Relaxed structures: Sc6P3As2Sb

One point defect at a time was put into Sc6P3As2Sb: P vacancy (site 2 of 2); Sc vacancy (next to 2 As, 3 P and 1 Sb). The perfect cell has 36 atoms. Its lattice was held, and the atoms relaxed.

Sc6P3As2Sb (C2/m), relaxed in r2SCAN:
{"group": "C2/m", "cell": {"a": 16.87, "b": 3.847, "c": 7.762, "beta": 103.54}, "sites": [["As", "4i", 0.1671, 0.5, 0.3342], ["P", "2c", 0, 0, 0.5], ["P", "4i", 0.1658, 0.5, 0.832], ["Sb", "2a", 0, 0, 0], ["Sc", "4i", 0.0014, 0.5, 0.7306], ["Sc", "4i", 0.1665, 0, 0.5874], ["Sc", "4i", 0.1745, 0, 0.0832]]}

Sc6P3As2Sb (started in C2/m), relaxed in PBEsol (doubtful: it relaxed to a cell whose proportions differ from the given one's by over 8%):
{"group": "P-1", "cell": {"a": 3.794, "b": 7.674, "c": 8.546, "alpha": 103.35, "beta": 102.83, "gamma": 90.0}, "sites": [["As", "2i", 0.3331, 0.6662, 0.6661], ["P", "1c", 0, 0.5, 0], ["P", "2i", 0.3348, 0.1679, 0.6695], ["Sb", "1a", 0, 0, 0], ["Sc", "2i", 0.1662, 0.5879, 0.3321], ["Sc", "2i", 0.175, 0.0828, 0.3498], ["Sc", "2i", 0.4988, 0.2703, 0.9972]]}

A neutral P vacancy (site 2 of 2) in Sc6P3As2Sb (C2/m), 36-atom cell, relaxed in r2SCAN:
35
Lattice="-1.8254 3.847 7.5441 -6.6096 1.9235 -7.5527 -8.435 -5.7705 -0.0086" pbc="T T T"
P -9.72 -0.014 -6.286
Sc -7.135 -0.007 -5.525
As -12.811 -1.937 -5.046
Sc -10.185 -1.834 -4.375
P -7.519 1.924 -3.782
Sc -13.308 -0.007 -3.107
Sc -4.882 1.913 -3.14
As -10.637 -3.861 -2.576
As -10.654 0.012 -2.502
Sc -7.908 0.007 -2.032
Sc -7.91 3.832 -2.031
P -13.763 -1.922 -1.274
P -5.334 0 -1.274
Sc -11.219 -2.02 -0.727
Sc -11.227 2.004 -0.706
Sc -2.803 0.004 -0.621
Sb -8.473 -1.898 0.005
Sb -0.008 0 -0.002
Sb -8.473 1.899 0.007
Sc -5.652 -1.935 0.62
Sc -14.146 0.002 0.583
Sc -5.648 1.934 0.617
P -3.106 1.937 1.255
Sc -8.953 -3.839 2.023
Sc -8.811 -0.003 2.08
As -6.204 0.001 2.528
As -6.2 3.859 2.504
Sc -12 -2.001 3.149
Sc -3.542 -0.003 3.099
P -9.358 -1.921 3.763
P -9.358 1.92 3.757
Sc -6.713 1.942 4.431
As -4.035 1.926 5.016
Sc -9.759 0.007 5.501
P -7.156 -0.001 6.28

A neutral P vacancy (site 2 of 2) in Sc6P3As2Sb (C2/m), 36-atom cell, relaxed in PBEsol (doubtful: it relaxed to a cell whose proportions differ from the given one's by over 8%):
35
Lattice="-1.8141 3.7941 7.4568 -6.5183 1.897 -7.4532 -8.3324 -5.6911 0.0036" pbc="T T T"
P -9.584 -0.012 -6.196
Sc -7.045 -0.006 -5.441
As -12.651 -1.911 -4.969
Sc -10.048 -1.806 -4.308
P -7.434 -1.899 -3.729
P -7.42 1.898 -3.726
Sc -4.826 1.886 -3.091
Sc -13.146 -0.006 -3.047
As -10.503 -3.811 -2.529
As -10.52 0.015 -2.452
Sc -7.808 0.008 -2.006
Sc -7.812 3.779 -2.004
P -13.603 -1.897 -1.24
P -5.277 0.001 -1.25
Sc -11.087 -1.994 -0.702
Sc -11.097 1.978 -0.676
Sc -2.775 0.002 -0.608
Sb -8.366 -1.872 0.016
Sb -0.008 -0.001 -0.002
Sb -8.365 1.874 0.02
Sc -5.575 -1.905 0.619
Sc -13.968 0.002 0.591
Sc -5.569 1.905 0.615
P -3.059 1.908 1.242
Sc -8.849 -3.786 2.019
Sc -8.715 -0.003 2.075
As -6.132 0.002 2.505
As -6.131 3.806 2.481
Sc -11.85 -1.976 3.124
Sc -3.494 -0.001 3.066
P -9.246 -1.897 3.734
Sc -6.643 1.916 4.391
As -3.992 1.899 4.965
Sc -9.649 0.007 5.441
P -7.09 0.001 6.215

A neutral Sc vacancy (next to 2 As, 3 P and 1 Sb) in Sc6P3As2Sb (C2/m), 36-atom cell, relaxed in r2SCAN:
35
Lattice="-1.8254 3.847 7.5441 -6.6096 1.9235 -7.5527 -8.435 -5.7705 -0.0086" pbc="T T T"
P -9.713 0.002 -6.294
Sc -7.122 -0.008 -5.507
As -12.87 -1.92 -5.043
Sc -10.209 -1.964 -4.477
P -7.539 -1.919 -3.779
P -7.54 1.914 -3.781
Sc -13.338 0.003 -3.091
Sc -4.874 1.917 -3.134
As -10.63 -3.856 -2.506
As -10.657 -0.005 -2.533
Sc -7.931 -0.007 -2.048
Sc -7.893 3.847 -2.042
P -13.783 -1.986 -1.348
P -5.306 -0.004 -1.264
Sc -11.301 -1.881 -0.611
Sc -2.751 -0.002 -0.615
Sc -11.299 1.878 -0.603
Sb -8.452 -1.925 -0.012
Sb -8.454 1.924 -0.018
Sb -16.567 -0.003 0.085
Sc -5.655 -1.944 0.616
Sc -5.649 1.939 0.595
P -11.511 0.001 1.276
P -3.098 1.92 1.26
Sc -8.943 -3.84 2.04
Sc -8.971 0 2.029
As -6.227 0.005 2.501
As -6.261 3.85 2.483
Sc -12.024 -1.885 3.07
Sc -3.571 0.003 3.113
P -9.357 -1.92 3.769
Sc -6.704 1.931 4.418
As -4.019 1.939 5.038
Sc -9.717 0.002 5.508
P -7.175 0.067 6.2

A neutral Sc vacancy (next to 2 As, 3 P and 1 Sb) in Sc6P3As2Sb (C2/m), 36-atom cell, relaxed in PBEsol (doubtful: it relaxed to a cell whose proportions differ from the given one's by over 8%):
35
Lattice="-1.8141 3.7941 7.4568 -6.5183 1.897 -7.4532 -8.3324 -5.6911 0.0036" pbc="T T T"
P -9.582 0.002 -6.208
Sc -7.044 -0.008 -5.422
As -12.708 -1.939 -5.004
Sc -10.07 -1.933 -4.409
P -7.443 -1.896 -3.722
P -7.444 1.891 -3.718
Sc -13.178 0.001 -3.051
Sc -4.826 1.893 -3.066
As -10.501 -3.801 -2.455
As -10.527 -0.009 -2.491
Sc -7.827 -0.007 -2.014
Sc -7.806 3.798 -2.011
P -13.632 -1.929 -1.291
P -5.232 -0.006 -1.242
Sc -11.166 -1.858 -0.586
Sc -2.694 -0.001 -0.589
Sc -11.162 1.856 -0.582
Sb -8.352 -1.902 0.003
Sb -8.353 1.9 -0.003
Sb -16.225 -0.002 0.16
Sc -5.58 -1.91 0.603
Sc -5.576 1.901 0.591
P -11.408 0.001 1.268
P -3.059 1.893 1.25
Sc -8.856 -3.787 2.035
Sc -8.882 0.001 2.017
As -6.192 3.836 2.431
As -6.165 0.003 2.475
Sc -11.875 -1.862 3.056
Sc -3.526 0.001 3.075
P -9.251 -1.893 3.737
Sc -6.64 1.907 4.368
As -3.985 1.913 4.986
Sc -9.616 0.001 5.451
P -7.109 0.049 6.141
